Relaxed structures from a DFT study of interstitial Cu in WSe2 (P63/mmc)

They can include metastable forms and reference structures, such as a clean host or a free molecule. Learned potentials proposed many of the starting structures, and made any amorphous part.

A periodic cell (CuSe36W18, charge +1), relaxed in r2SCAN+rVV10:
55
Lattice="9.9001 0 0 4.95 8.5737 0 0 0 13.1509" pbc="T T T"
Cu 3.295 1.864 0.501
Se 1.54 0.855 1.672
Se 5.061 0.86 1.668
Se 8.251 0.924 1.69
Se 6.612 3.784 1.679
Se 9.894 3.782 1.677
Se 3.305 3.901 1.667
Se 4.955 6.631 1.689
Se 8.253 6.626 1.676
Se 11.551 6.634 1.684
W 3.294 1.864 3.28
W 8.249 4.726 3.343
W 11.525 4.728 3.348
W 9.89 7.56 3.347
W 13.194 7.58 3.347
W 6.609 1.886 3.351
W 9.879 1.885 3.352
W 4.969 4.725 3.351
W 6.603 7.557 3.351
Se 1.673 0.93 4.972
Se 4.93 0.929 4.97
Se 8.25 0.918 5.013
Se 3.301 3.751 4.971
Se 6.611 3.782 5.018
Se 9.899 3.781 5.017
Se 4.951 6.632 5.013
Se 8.254 6.63 5.018
Se 11.551 6.633 5.013
Se 3.299 1.905 8.183
Se 6.607 1.907 8.156
Se 9.888 1.905 8.156
Se 4.955 4.767 8.156
Se 8.25 4.763 8.175
Se 11.541 4.769 8.155
Se 6.594 7.61 8.155
Se 9.901 7.609 8.154
Se 13.197 7.618 8.172
W 1.622 0.937 9.811
W 4.989 0.934 9.812
W 8.254 0.962 9.827
W 6.6 3.812 9.825
W 9.913 3.81 9.826
W 3.303 3.856 9.815
W 4.959 6.669 9.827
W 8.255 6.683 9.825
W 11.548 6.668 9.826
Se 3.298 1.902 11.39
Se 6.601 1.902 11.487
Se 9.896 1.9 11.487
Se 4.95 4.765 11.488
Se 8.25 4.763 11.481
Se 11.545 4.766 11.49
Se 6.595 7.618 11.487
Se 9.901 7.614 11.489
Se 13.197 7.617 11.484

A periodic cell (CuSe36W18, charge -1), relaxed in r2SCAN+rVV10:
55
Lattice="9.9001 0 0 4.95 8.5737 0 0 0 13.1509" pbc="T T T"
Cu 14.835 8.563 0.007
Se 1.65 0.956 1.67
Se 4.958 0.969 1.679
Se 8.262 0.951 1.674
Se 3.319 3.814 1.684
Se 6.588 3.81 1.695
Se 9.902 3.816 1.677
Se 4.948 6.689 1.667
Se 8.25 6.672 1.681
Se 11.547 6.672 1.69
W 9.899 1.906 3.341
W 11.556 4.743 3.339
W 8.241 4.756 3.341
W 6.593 7.626 3.342
W 9.884 7.639 3.342
W 13.201 7.625 3.348
W 3.317 1.913 3.363
W 6.589 1.904 3.368
W 4.944 4.769 3.373
Se 1.654 0.962 5.005
Se 4.954 0.956 5.022
Se 8.261 0.959 5.012
Se 3.309 3.818 5.022
Se 6.598 3.817 5.015
Se 9.902 3.818 4.999
Se 4.956 6.687 5.015
Se 8.252 6.669 5.001
Se 11.541 6.666 4.994
Se 3.309 1.908 8.149
Se 6.598 1.906 8.143
Se 9.894 1.886 8.128
Se 4.948 4.758 8.145
Se 8.252 4.758 8.13
Se 11.54 4.755 8.122
Se 6.589 7.615 8.132
Se 9.895 7.618 8.122
Se 13.197 7.612 8.14
W 1.648 0.949 9.796
W 4.966 0.936 9.801
W 8.257 0.949 9.802
W 3.295 3.832 9.805
W 6.609 3.819 9.803
W 9.905 3.803 9.772
W 4.952 6.668 9.803
W 8.26 6.671 9.777
W 11.532 6.66 9.781
Se 8.262 4.764 11.449
Se 3.303 1.903 11.454
Se 6.6 1.903 11.462
Se 9.904 1.881 11.478
Se 4.949 4.757 11.467
Se 11.53 4.759 11.46
Se 6.589 7.626 11.469
Se 9.892 7.605 11.465
Se 13.196 7.618 11.47

A periodic cell (CuSe36W18, atomic moments summing to 0.8 μB), relaxed in r2SCAN+rVV10:
55
Lattice="9.9001 0 0 4.95 8.5737 0 0 0 13.1509" pbc="T T T"
Cu 14.838 8.566 0.003
Se 1.648 0.956 1.678
Se 4.955 0.964 1.673
Se 8.261 0.954 1.679
Se 3.31 3.816 1.676
Se 6.595 3.814 1.681
Se 9.902 3.817 1.674
Se 4.951 6.688 1.674
Se 8.252 6.673 1.676
Se 11.551 6.674 1.68
W 3.311 1.911 3.347
W 6.588 1.905 3.35
W 9.897 1.91 3.343
W 8.243 4.76 3.336
W 11.552 4.754 3.334
W 6.599 7.621 3.344
W 9.891 7.631 3.336
W 13.196 7.621 3.346
W 4.944 4.761 3.352
Se 1.656 0.962 4.999
Se 4.954 0.958 5.007
Se 8.254 0.96 5.003
Se 3.306 3.816 5.007
Se 6.6 3.816 5.004
Se 9.903 3.82 4.997
Se 4.954 6.677 5.005
Se 8.256 6.67 4.998
Se 11.545 6.669 4.995
Se 3.305 1.905 8.15
Se 6.594 1.904 8.146
Se 9.896 1.897 8.139
Se 4.947 4.754 8.147
Se 8.25 4.758 8.141
Se 11.543 4.757 8.137
Se 6.596 7.614 8.141
Se 9.896 7.616 8.137
Se 13.193 7.612 8.145
W 4.959 0.943 9.808
W 1.654 0.952 9.799
W 8.251 0.954 9.8
W 3.298 3.82 9.81
W 6.606 3.814 9.808
W 9.906 3.812 9.793
W 4.953 6.664 9.8
W 8.261 6.669 9.795
W 11.538 6.662 9.797
Se 3.299 1.9 11.464
Se 6.599 1.901 11.468
Se 9.899 1.885 11.47
Se 4.948 4.757 11.47
Se 8.255 4.76 11.463
Se 11.539 4.758 11.468
Se 6.589 7.621 11.465
Se 9.894 7.61 11.471
Se 13.201 7.618 11.464

A periodic cell (CuSe36W18, atomic moments summing to 0.8 μB), relaxed in r2SCAN+rVV10:
55
Lattice="9.9001 0 0 4.95 8.5737 0 0 0 13.1509" pbc="T T T"
Se 4.945 0.948 1.637
Se 1.648 0.954 1.633
Se 8.246 0.955 1.63
Se 3.293 3.808 1.635
Se 6.596 3.81 1.637
Se 9.896 3.808 1.633
Se 4.948 6.669 1.635
Se 8.242 6.67 1.635
Se 11.549 6.668 1.737
W 3.294 1.904 3.3
W 6.594 1.895 3.298
W 9.89 1.901 3.297
W 11.544 4.733 3.322
W 4.936 4.757 3.299
W 8.245 4.76 3.299
W 6.591 7.62 3.298
W 9.869 7.626 3.32
W 13.219 7.64 3.317
Se 1.649 0.954 4.957
Se 4.946 0.959 4.971
Se 8.25 0.965 4.975
Se 3.302 3.804 4.974
Se 6.597 3.808 4.953
Se 9.892 3.803 4.972
Se 4.957 6.665 4.971
Se 8.233 6.664 4.972
Se 11.554 6.671 4.965
Se 3.296 1.931 8.113
Se 6.597 1.925 8.097
Se 9.901 1.931 8.11
Se 4.956 4.778 8.102
Se 8.229 4.771 8.102
Se 11.544 4.796 8.133
Se 6.601 7.639 8.105
Se 9.913 7.631 8.142
Se 13.176 7.632 8.141
W 1.655 0.971 9.776
W 4.968 1.003 9.773
W 8.243 1.007 9.77
W 3.316 3.842 9.774
W 6.597 3.814 9.781
W 9.879 3.84 9.774
W 4.971 6.673 9.768
W 8.235 6.662 9.769
W 11.549 6.669 9.819
Se 3.298 1.931 11.435
Se 9.899 1.93 11.437
Se 6.601 7.632 11.438
Se 9.797 7.696 11.449
Se 13.3 7.701 11.447
Se 6.602 1.927 11.462
Se 11.546 4.668 11.469
Se 4.958 4.78 11.451
Se 8.231 4.773 11.454
Cu 11.548 6.721 12.627

A periodic cell (CuSe76W38, charge -1), relaxed in r2SCAN+rVV10:
115
Lattice="-11.5501 -8.5737 0 -13.2001 5.7158 0 -6.6001 0 -13.1509" pbc="T T T"
Cu -6.615 -0.011 -13.146
Se -16.5 -7.617 -11.495
Se -24.753 -4.752 -11.502
Se -21.454 -4.766 -11.498
Se -18.15 -4.765 -11.499
Se -14.843 -4.764 -11.508
Se -26.401 -1.89 -11.498
Se -23.1 -1.897 -11.512
Se -19.798 -1.908 -11.501
Se -16.496 -1.908 -11.507
Se -13.191 -1.899 -11.507
Se -9.892 -1.897 -11.498
Se -24.74 0.961 -11.502
Se -21.44 0.957 -11.5
Se -18.156 0.958 -11.499
Se -14.853 0.962 -11.508
Se -11.545 0.964 -11.504
Se -8.245 0.953 -11.492
Se -19.8 3.824 -11.495
Se -16.504 3.82 -11.5
W -18.152 -6.665 -9.823
W -14.834 -6.648 -9.809
W -26.403 -3.797 -9.837
W -23.102 -3.795 -9.839
W -19.802 -3.814 -9.836
W -16.489 -3.814 -9.84
W -13.198 -3.805 -9.84
W -21.454 -0.953 -9.84
W -18.145 -0.95 -9.841
W -24.742 -0.946 -9.838
W -14.847 -0.945 -9.847
W -11.544 -0.937 -9.838
W -8.246 -0.945 -9.819
W -23.089 1.91 -9.836
W -19.799 1.903 -9.81
W -16.503 1.909 -9.839
W -13.2 1.911 -9.843
W -9.91 1.913 -9.81
W -18.154 4.767 -9.822
Se -16.496 -7.614 -8.158
Se -21.458 -4.752 -8.163
Se -18.147 -4.753 -8.171
Se -11.545 -4.755 -8.176
Se -14.84 -4.748 -8.161
Se -26.388 -1.897 -8.165
Se -23.099 -1.899 -8.17
Se -19.796 -1.904 -8.18
Se -16.493 -1.903 -8.182
Se -13.196 -1.896 -8.181
Se -9.906 -1.903 -8.167
Se -21.45 0.947 -8.166
Se -18.145 0.947 -8.169
Se -14.85 0.958 -8.18
Se -11.56 0.96 -8.164
Se -8.251 0.96 -8.153
Se -19.801 3.813 -8.15
Se -16.494 3.811 -8.169
Se -13.203 3.817 -8.181
Se -18.148 -6.676 -4.971
Se -14.856 -6.669 -4.984
Se -11.549 -6.672 -5.002
Se -23.098 -3.819 -4.999
Se -19.79 -3.818 -4.988
Se -16.5 -3.817 -4.972
Se -13.205 -3.806 -4.983
Se -9.9 -3.806 -4.985
Se -21.444 -0.956 -4.985
Se -18.154 -0.963 -4.971
Se -14.857 -0.957 -4.97
Se -11.554 -0.955 -4.972
Se -8.252 -0.959 -4.982
Se -4.963 -0.962 -4.988
Se -19.805 1.896 -4.976
Se -16.511 1.888 -4.992
Se -13.203 1.894 -4.982
Se -9.892 1.893 -4.989
Se -14.855 4.755 -4.995
W -13.196 -7.626 -3.331
W -21.441 -4.772 -3.341
W -18.15 -4.769 -3.309
W -14.847 -4.768 -3.313
W -11.552 -4.763 -3.341
W -8.261 -4.769 -3.316
W -23.104 -1.914 -3.333
W -19.806 -1.922 -3.313
W -16.503 -1.914 -3.305
W -13.205 -1.909 -3.31
W -9.897 -1.906 -3.311
W -6.609 -1.913 -3.314
W -18.152 0.946 -3.312
W -8.249 0.937 -3.313
W -4.947 0.938 -3.315
W -14.86 0.955 -3.313
W -11.548 0.955 -3.316
W -16.518 3.788 -3.344
W -13.198 3.806 -3.33
Se -14.846 -6.679 -1.652
Se -11.549 -6.685 -1.656
Se -23.106 -3.812 -1.66
Se -13.194 -3.817 -1.652
Se -9.91 -3.816 -1.651
Se -6.609 -3.819 -1.65
Se -21.458 -0.962 -1.654
Se -11.552 -0.951 -1.65
Se -4.949 -0.969 -1.655
Se -13.201 1.907 -1.653
Se -9.896 1.907 -1.654
Se -6.597 1.893 -1.65
Se -14.852 4.757 -1.662
Se -19.806 -3.822 -1.648
Se -16.498 -3.821 -1.644
Se -18.159 -0.96 -1.645
Se -14.854 -0.951 -1.645
Se -8.25 -0.962 -1.64
Se -16.507 1.905 -1.645

A periodic cell (CuSe76W38, charge +1), relaxed in r2SCAN+rVV10:
115
Lattice="-11.5501 -8.5737 0 -13.2001 5.7158 0 -6.6001 0 -13.1509" pbc="T T T"
Cu -28.055 -0.973 -12.65
Se -16.612 -7.705 -11.496
Se -24.742 -4.803 -11.478
Se -21.456 -4.78 -11.477
Se -18.166 -4.773 -11.491
Se -14.85 -4.653 -11.495
Se -26.291 -1.988 -11.496
Se -23.08 -1.923 -11.478
Se -19.801 -1.92 -11.477
Se -16.512 -1.908 -11.478
Se -13.185 -1.907 -11.478
Se -9.895 -1.92 -11.477
Se -24.735 0.943 -11.49
Se -21.447 0.932 -11.477
Se -18.153 0.931 -11.477
Se -14.849 0.927 -11.477
Se -11.55 0.934 -11.477
Se -8.272 0.938 -11.478
Se -19.809 3.773 -11.479
Se -16.5 3.773 -11.491
W -14.85 -6.687 -9.872
W -18.173 -6.667 -9.816
W -26.406 -3.859 -9.817
W -23.104 -3.828 -9.813
W -19.802 -3.827 -9.815
W -16.528 -3.819 -9.816
W -13.172 -3.819 -9.816
W -24.728 -0.952 -9.816
W -21.445 -0.97 -9.809
W -18.153 -0.968 -9.81
W -14.849 -0.975 -9.814
W -11.544 -0.966 -9.81
W -8.246 -0.969 -9.814
W -23.097 1.888 -9.815
W -19.801 1.882 -9.81
W -16.5 1.883 -9.816
W -13.198 1.879 -9.81
W -9.907 1.889 -9.81
W -18.145 4.715 -9.816
Se -16.486 -7.631 -8.192
Se -14.85 -4.799 -8.191
Se -26.415 -1.916 -8.192
Se -9.893 -1.922 -8.15
Se -21.453 -4.777 -8.15
Se -18.156 -4.778 -8.144
Se -11.544 -4.778 -8.145
Se -23.099 -1.923 -8.147
Se -19.8 -1.925 -8.146
Se -16.501 -1.924 -8.148
Se -13.195 -1.923 -8.147
Se -21.45 0.935 -8.146
Se -18.149 0.934 -8.147
Se -14.852 0.928 -8.15
Se -11.55 0.934 -8.142
Se -8.252 0.938 -8.148
Se -19.798 3.791 -8.148
Se -16.5 3.784 -8.145
Se -13.202 3.787 -8.148
Se -18.147 -6.659 -4.951
Se -14.854 -6.654 -4.951
Se -11.569 -6.651 -4.973
Se -23.107 -3.814 -4.972
Se -19.792 -3.813 -4.971
Se -16.495 -3.799 -4.951
Se -13.203 -3.793 -4.951
Se -9.911 -3.781 -4.971
Se -21.449 -0.938 -4.955
Se -18.131 -0.936 -4.971
Se -14.844 -0.939 -4.95
Se -8.249 -0.934 -4.95
Se -4.948 -0.934 -4.951
Se -19.788 1.934 -4.971
Se -16.496 1.921 -4.95
Se -13.203 1.915 -4.95
Se -9.9 1.915 -4.95
Se -14.854 4.776 -4.952
Se -11.552 -0.933 -4.95
W -13.203 -7.605 -3.292
W -18.149 -4.753 -3.292
W -14.849 -4.751 -3.286
W -11.547 -4.75 -3.299
W -21.45 -4.745 -3.299
W -8.249 -4.707 -3.32
W -23.136 -1.912 -3.322
W -19.763 -1.912 -3.321
W -16.495 -1.89 -3.291
W -13.197 -1.89 -3.285
W -9.902 -1.888 -3.291
W -6.596 -1.888 -3.291
W -18.152 0.965 -3.298
W -14.85 0.964 -3.285
W -11.552 0.969 -3.285
W -8.248 0.969 -3.286
W -4.949 0.967 -3.285
W -16.501 3.826 -3.287
W -13.201 3.821 -3.292
Se -21.45 -0.939 -1.75
Se -14.849 -6.654 -1.621
Se -11.551 -6.656 -1.637
Se -23.102 -3.796 -1.637
Se -19.797 -3.797 -1.636
Se -16.498 -3.797 -1.625
Se -13.194 -3.799 -1.626
Se -9.899 -3.793 -1.635
Se -6.6 -3.793 -1.635
Se -18.147 -0.94 -1.635
Se -14.848 -0.941 -1.622
Se -11.548 -0.935 -1.622
Se -8.249 -0.937 -1.625
Se -4.949 -0.937 -1.622
Se -16.504 1.917 -1.626
Se -13.202 1.921 -1.622
Se -9.899 1.926 -1.627
Se -6.598 1.92 -1.622
Se -14.85 4.778 -1.626

A periodic cell (CuSe76W38, atomic moments summing to 0.8 μB), relaxed in r2SCAN+rVV10:
115
Lattice="-11.5501 -8.5737 0 -13.2001 5.7158 0 -6.6001 0 -13.1509" pbc="T T T"
Cu -6.613 -0.009 -13.147
Se -16.499 -7.616 -11.488
Se -24.754 -4.754 -11.506
Se -21.454 -4.761 -11.503
Se -18.149 -4.764 -11.502
Se -14.843 -4.76 -11.508
Se -26.398 -1.894 -11.503
Se -23.1 -1.899 -11.513
Se -19.799 -1.908 -11.506
Se -16.497 -1.907 -11.51
Se -13.193 -1.897 -11.51
Se -9.894 -1.897 -11.502
Se -24.742 0.96 -11.506
Se -21.444 0.954 -11.504
Se -18.153 0.954 -11.504
Se -14.854 0.96 -11.51
Se -11.55 0.963 -11.506
Se -8.249 0.956 -11.486
Se -19.8 3.817 -11.487
Se -16.504 3.818 -11.503
W -18.15 -6.659 -9.822
W -14.831 -6.65 -9.82
W -26.402 -3.8 -9.841
W -23.101 -3.799 -9.843
W -19.801 -3.811 -9.84
W -16.493 -3.811 -9.842
W -13.196 -3.802 -9.844
W -21.451 -0.952 -9.844
W -18.146 -0.952 -9.845
W -24.743 -0.946 -9.843
W -14.848 -0.946 -9.849
W -11.545 -0.94 -9.842
W -8.252 -0.949 -9.82
W -23.092 1.911 -9.84
W -19.798 1.894 -9.82
W -16.504 1.91 -9.842
W -13.202 1.912 -9.845
W -9.915 1.919 -9.82
W -18.147 4.765 -9.822
Se -16.492 -7.612 -8.164
Se -21.457 -4.751 -8.169
Se -18.147 -4.751 -8.171
Se -11.546 -4.756 -8.18
Se -14.84 -4.748 -8.169
Se -26.388 -1.898 -8.171
Se -23.099 -1.9 -8.176
Se -19.797 -1.903 -8.182
Se -16.494 -1.902 -8.184
Se -13.198 -1.896 -8.183
Se -9.907 -1.904 -8.17
Se -21.451 0.947 -8.171
Se -18.145 0.946 -8.172
Se -14.851 0.957 -8.183
Se -11.561 0.96 -8.17
Se -8.256 0.962 -8.162
Se -19.8 3.807 -8.161
Se -16.492 3.81 -8.171
Se -13.202 3.817 -8.183
Se -18.149 -6.674 -4.969
Se -14.858 -6.667 -4.981
Se -11.55 -6.665 -4.99
Se -23.094 -3.819 -4.989
Se -19.79 -3.818 -4.98
Se -16.499 -3.814 -4.968
Se -13.205 -3.804 -4.978
Se -9.899 -3.805 -4.979
Se -21.443 -0.954 -4.981
Se -18.152 -0.962 -4.968
Se -14.855 -0.956 -4.967
Se -11.553 -0.955 -4.969
Se -8.252 -0.958 -4.975
Se -4.963 -0.96 -4.982
Se -19.804 1.898 -4.971
Se -16.51 1.89 -4.983
Se -13.202 1.893 -4.98
Se -9.893 1.894 -4.981
Se -14.859 4.754 -4.988
W -13.203 -7.623 -3.33
W -21.436 -4.776 -3.33
W -18.148 -4.769 -3.306
W -14.847 -4.768 -3.309
W -11.552 -4.753 -3.33
W -8.258 -4.769 -3.311
W -23.099 -1.909 -3.33
W -19.805 -1.917 -3.309
W -16.502 -1.911 -3.302
W -13.204 -1.906 -3.306
W -9.899 -1.906 -3.307
W -6.608 -1.912 -3.309
W -18.154 0.944 -3.308
W -8.249 0.941 -3.308
W -4.948 0.942 -3.311
W -14.857 0.953 -3.31
W -11.549 0.953 -3.311
W -16.521 3.791 -3.333
W -13.2 3.801 -3.33
Se -11.55 -6.678 -1.662
Se -23.103 -3.814 -1.664
Se -14.854 4.757 -1.667
Se -14.846 -6.676 -1.648
Se -19.8 -3.82 -1.645
Se -16.496 -3.818 -1.641
Se -13.197 -3.812 -1.646
Se -9.906 -3.812 -1.646
Se -6.607 -3.818 -1.645
Se -21.456 -0.96 -1.649
Se -18.157 -0.96 -1.641
Se -14.853 -0.95 -1.641
Se -11.551 -0.95 -1.644
Se -8.25 -0.958 -1.638
Se -4.952 -0.964 -1.649
Se -16.507 1.902 -1.644
Se -13.201 1.907 -1.649
Se -9.896 1.903 -1.648
Se -6.596 1.896 -1.645

A periodic cell (CuSe36W18, charge +1), relaxed in r2SCAN+rVV10:
55
Lattice="9.9001 0 0 4.95 8.5737 0 0 0 13.1509" pbc="T T T"
Cu 14.81 8.525 0.053
Se 1.657 0.96 1.709
Se 4.958 0.957 1.705
Se 8.268 0.954 1.726
Se 3.307 3.817 1.705
Se 6.606 3.815 1.704
Se 9.906 3.815 1.709
Se 4.956 6.684 1.729
Se 8.254 6.674 1.71
Se 11.558 6.674 1.71
W 3.31 1.908 3.366
W 6.59 1.907 3.37
W 9.907 1.911 3.38
W 4.948 4.75 3.37
W 8.246 4.76 3.368
W 11.553 4.762 3.368
W 6.607 7.624 3.381
W 9.901 7.623 3.367
W 13.19 7.615 3.387
Se 1.666 0.962 5.032
Se 4.957 0.959 5.031
Se 8.253 0.963 5.032
Se 3.309 3.812 5.031
Se 6.605 3.813 5.033
Se 9.907 3.82 5.031
Se 4.959 6.665 5.033
Se 8.26 6.671 5.03
Se 11.548 6.668 5.035
Se 3.304 1.908 8.215
Se 6.591 1.909 8.212
Se 9.901 1.914 8.212
Se 4.948 4.755 8.211
Se 8.251 4.764 8.215
Se 11.545 4.764 8.214
Se 6.608 7.619 8.213
Se 9.899 7.617 8.214
Se 13.191 7.617 8.213
W 1.661 0.962 9.865
W 4.955 0.954 9.879
W 8.249 0.965 9.86
W 3.302 3.818 9.878
W 6.607 3.817 9.877
W 9.908 3.825 9.878
W 4.958 6.665 9.859
W 8.266 6.671 9.877
W 11.544 6.668 9.877
Se 3.298 1.904 11.536
Se 6.6 1.904 11.536
Se 9.897 1.893 11.527
Se 4.949 4.764 11.535
Se 8.249 4.761 11.541
Se 11.548 4.762 11.541
Se 6.589 7.623 11.524
Se 9.898 7.619 11.541
Se 13.207 7.625 11.515

A periodic cell (CuSe36W18, charge +1), relaxed in r2SCAN+rVV10:
55
Lattice="9.9001 0 0 4.95 8.5737 0 0 0 13.1509" pbc="T T T"
Se 1.648 0.947 1.573
Se 8.244 0.947 1.573
Se 4.942 0.951 1.575
Se 3.282 3.794 1.6
Se 6.59 3.809 1.57
Se 9.895 3.807 1.574
Se 4.94 6.672 1.603
Se 8.244 6.668 1.574
Se 11.521 6.676 1.603
W 3.288 1.882 3.25
W 6.591 1.901 3.238
W 9.894 1.895 3.237
W 8.238 4.758 3.236
W 6.605 7.622 3.246
W 4.946 4.747 3.255
W 11.53 4.756 3.257
W 9.875 7.622 3.251
W 13.182 7.625 3.258
Se 1.644 0.946 4.909
Se 4.948 0.953 4.91
Se 8.245 0.956 4.905
Se 3.292 3.8 4.909
Se 6.598 3.805 4.905
Se 9.887 3.802 4.903
Se 4.947 6.666 4.905
Se 8.242 6.662 4.909
Se 11.535 6.668 4.913
Se 3.285 1.886 8.137
Se 6.579 1.897 8.132
Se 9.884 1.896 8.132
Se 11.537 4.745 8.129
Se 4.945 4.753 8.136
Se 8.236 4.754 8.134
Se 6.588 7.614 8.141
Se 9.877 7.619 8.141
Se 13.183 7.622 8.131
W 1.633 0.947 9.805
W 4.938 0.949 9.806
W 8.237 0.965 9.79
W 3.294 3.792 9.784
W 6.607 3.797 9.794
W 9.877 3.797 9.794
W 4.942 6.664 9.79
W 8.235 6.659 9.806
W 11.534 6.668 9.787
Se 11.541 4.75 11.432
Se 13.169 7.632 11.442
Se 3.284 1.899 11.474
Se 6.586 1.899 11.469
Se 9.88 1.898 11.467
Se 4.947 4.742 11.45
Se 8.239 4.751 11.468
Se 6.578 7.61 11.47
Se 9.885 7.611 11.469
Cu 3.415 5.694 13.104

A periodic cell (CuSe36W18, atomic moments summing to 0.8 μB), relaxed in r2SCAN+rVV10:
55
Lattice="9.9001 0 0 4.95 8.5737 0 0 0 13.1509" pbc="T T T"
Cu 9.898 1.863 0.508
Se 9.907 3.923 1.646
Se 1.757 0.886 1.677
Se 8.149 0.882 1.682
Se 4.951 0.954 1.686
Se 3.323 3.809 1.674
Se 6.592 3.806 1.678
Se 4.949 6.657 1.662
Se 8.255 6.653 1.691
Se 11.551 6.655 1.692
W 9.896 1.919 3.295
W 8.239 4.739 3.349
W 11.568 4.737 3.349
W 4.951 4.774 3.344
W 9.894 7.618 3.349
W 3.317 1.917 3.356
W 6.575 1.908 3.358
W 6.58 7.577 3.352
W 13.21 7.575 3.355
Se 4.95 0.946 5.022
Se 1.633 0.954 4.976
Se 8.278 0.954 4.978
Se 3.324 3.812 5.022
Se 6.595 3.809 5.02
Se 9.909 3.784 4.988
Se 4.954 6.661 5.031
Se 8.257 6.652 5.011
Se 11.549 6.652 5.012
Se 3.313 1.886 8.149
Se 8.243 4.746 8.145
Se 11.553 4.747 8.148
Se 6.597 7.591 8.149
Se 13.194 7.586 8.146
Se 6.588 1.885 8.15
Se 9.892 1.878 8.159
Se 4.947 4.742 8.166
Se 9.896 7.594 8.162
W 1.679 0.926 9.802
W 4.956 0.93 9.821
W 8.229 0.913 9.805
W 3.302 3.792 9.82
W 6.611 3.796 9.819
W 9.903 3.818 9.8
W 8.252 6.646 9.818
W 4.952 6.657 9.821
W 11.557 6.651 9.821
Se 9.899 1.884 11.39
Se 3.305 1.881 11.482
Se 6.597 1.882 11.481
Se 4.949 4.74 11.48
Se 8.252 4.744 11.483
Se 11.549 4.742 11.484
Se 6.6 7.601 11.481
Se 9.896 7.594 11.483
Se 13.197 7.596 11.488

A periodic cell (CuSe36W18, charge +1), relaxed in HSE06:
55
Lattice="9.9001 0 0 4.95 8.5737 0 0 0 13.1509" pbc="T T T"
Cu 3.295 1.864 0.501
Se 1.539 0.854 1.682
Se 5.06 0.859 1.677
Se 8.25 0.923 1.699
Se 6.611 3.783 1.688
Se 9.893 3.782 1.686
Se 3.304 3.9 1.677
Se 4.954 6.63 1.698
Se 8.252 6.625 1.685
Se 11.55 6.633 1.693
W 3.295 1.865 3.28
W 8.249 4.726 3.343
W 11.525 4.729 3.347
W 9.89 7.56 3.347
W 13.195 7.581 3.347
W 6.61 1.886 3.351
W 9.88 1.885 3.352
W 4.97 4.725 3.351
W 6.604 7.558 3.351
Se 1.672 0.929 4.963
Se 4.929 0.929 4.961
Se 8.249 0.918 5.003
Se 3.3 3.75 4.961
Se 6.61 3.781 5.009
Se 9.897 3.78 5.008
Se 4.95 6.631 5.004
Se 8.253 6.629 5.008
Se 11.55 6.632 5.004
Se 3.3 1.906 8.193
Se 6.608 1.908 8.166
Se 9.889 1.906 8.165
Se 4.956 4.768 8.166
Se 8.251 4.763 8.184
Se 11.542 4.769 8.164
Se 6.595 7.61 8.165
Se 9.902 7.61 8.164
Se 13.198 7.619 8.181
W 1.621 0.936 9.811
W 4.988 0.934 9.812
W 8.253 0.961 9.827
W 6.599 3.811 9.825
W 9.912 3.809 9.826
W 3.302 3.855 9.815
W 4.958 6.668 9.827
W 8.254 6.682 9.825
W 11.547 6.668 9.826
Se 3.299 1.903 11.38
Se 6.602 1.903 11.478
Se 9.897 1.901 11.477
Se 4.951 4.766 11.479
Se 8.251 4.763 11.471
Se 11.546 4.767 11.481
Se 6.596 7.619 11.478
Se 9.902 7.615 11.48
Se 13.197 7.618 11.474

A periodic cell (CuSe36W18, net moment 1 μB), relaxed in HSE06:
55
Lattice="9.9001 0 0 4.95 8.5737 0 0 0 13.1509" pbc="T T T"
Cu 14.838 8.566 0.003
Se 1.647 0.955 1.687
Se 4.954 0.963 1.683
Se 8.26 0.953 1.688
Se 3.309 3.815 1.685
Se 6.594 3.813 1.69
Se 9.901 3.816 1.683
Se 4.95 6.687 1.683
Se 8.251 6.673 1.685
Se 11.55 6.673 1.689
W 3.312 1.912 3.346
W 6.589 1.906 3.35
W 9.898 1.911 3.343
W 8.244 4.76 3.336
W 11.552 4.755 3.334
W 6.6 7.622 3.344
W 9.892 7.631 3.336
W 13.197 7.622 3.345
W 4.945 4.762 3.352
Se 1.655 0.961 4.99
Se 4.953 0.957 4.998
Se 8.253 0.959 4.994
Se 3.305 3.816 4.997
Se 6.599 3.815 4.995
Se 9.902 3.819 4.988
Se 4.954 6.677 4.995
Se 8.255 6.67 4.988
Se 11.544 6.668 4.985
Se 9.897 1.897 8.149
Se 11.544 4.758 8.147
Se 9.897 7.617 8.146
Se 3.306 1.906 8.159
Se 6.595 1.904 8.155
Se 4.948 4.754 8.156
Se 8.251 4.759 8.15
Se 6.597 7.615 8.15
Se 13.194 7.613 8.155
W 4.958 0.943 9.808
W 1.653 0.952 9.799
W 8.251 0.953 9.8
W 3.298 3.82 9.81
W 6.606 3.813 9.808
W 9.905 3.811 9.793
W 4.952 6.663 9.8
W 8.261 6.668 9.795
W 11.537 6.661 9.797
Se 3.3 1.901 11.455
Se 6.6 1.901 11.459
Se 9.9 1.886 11.461
Se 4.949 4.758 11.461
Se 8.255 4.761 11.454
Se 11.54 4.759 11.459
Se 6.589 7.622 11.456
Se 9.895 7.611 11.461
Se 13.202 7.619 11.454
